Crystal record: Ti4ZnInN2 (P-6m2)

The starting structure is a calculated one from the Open Quantum Materials Database.

The geometry is from r2SCAN (our DFT code, 500 eV cutoff) under symmetry constraints. Values from the hybrid HSE06 (our DFT code) and PBEsol (our DFT code) follow a separate relaxation.

Computing times, on virtual CPUs of a shared AMD EPYC server
Method | k-points | One run
r2SCAN (our DFT code) | 14×14×3 | 57 s on 1 CPU
PBEsol (our DFT code) | 14×14×3 | 44 s on 1 CPU
TM (VASP) | 14×14×3 | not given
r2SCAN+rVV10+SOC (our DFT code) | 14×14×3 | 2.7 min on 1 CPU
HSE06 (our DFT code) | 11×11×3 | 65 s on 6 CPUs
PBEsol+DMFT (w2dynamics) | 18×18×4 | not given
One run is the wall time to compute the 8-atom cell from scratch, at fixed geometry with those k-points, plus any analysis of its bands, orbitals and charges, which differs between methods. DMFT's k-points and times are for primitive cells, which can have fewer atoms, and one run covers its bands and all the iterations of its loop.

The resistivity is only the part that phonons cause in a perfect, ordered crystal, by the Boltzmann equation with harmonic phonons and no thermal expansion. In tests, half of 74 compounds measured 1.1 to 2 times r2SCAN's value, or 1.2 to 2.1 times PBEsol's, in part from their defects. A quarter measured more, carbides often several times as much, and a few about a third less than was computed. The mean over directions is the inverse of the mean conductivity, and is near a polycrystal's value. HSE06 tends to make a metal's bands too wide and its moments too large, so a GGA is often nearer to measurement.

The crystal is hexagonal, P-6m2 (No. 187), with a = 3.043 Å, c = 13.614 Å. Its sites are N 2h (1/3, 2/3, 0.2415); Ti 2i (2/3, 1/3, 0.3239), 2g (0, 0, 0.1600); Zn 1e (2/3, 1/3, 0); In 1b (0, 0, 1/2).

At 0 K, r2SCAN finds no imaginary vibration in a supercell of 400 atoms.

Property | Method and value
Formation energy (eV/atom) | r2SCAN gives −1.183, HSE06 gives −1.139, PBEsol gives −1.184
Volume per atom (Å³) | r2SCAN gives 13.65, HSE06 gives 13.58, PBEsol gives 13.39
Resistivity from phonons at 300 K (mean over directions), in μΩ cm | r2SCAN gives 79.7, PBEsol gives 71.3
Bulk modulus (GPa) | PBEsol gives 149

It has no band gap in r2SCAN, and the states at the Fermi level are mainly Ti d. It has none in HSE06 either. Dynamical mean-field theory (PBEsol+DMFT in w2dynamics; U = 4.6 eV and J = 0.57 eV on Ti d; a static U of 6 eV on N p) describes the paramagnet at 600 K. Such results depend on U and J, and some true Mott insulators stay metals. The paramagnet is a Fermi liquid. It has a mass enhancement of 1.2 and no large unscreened d moment.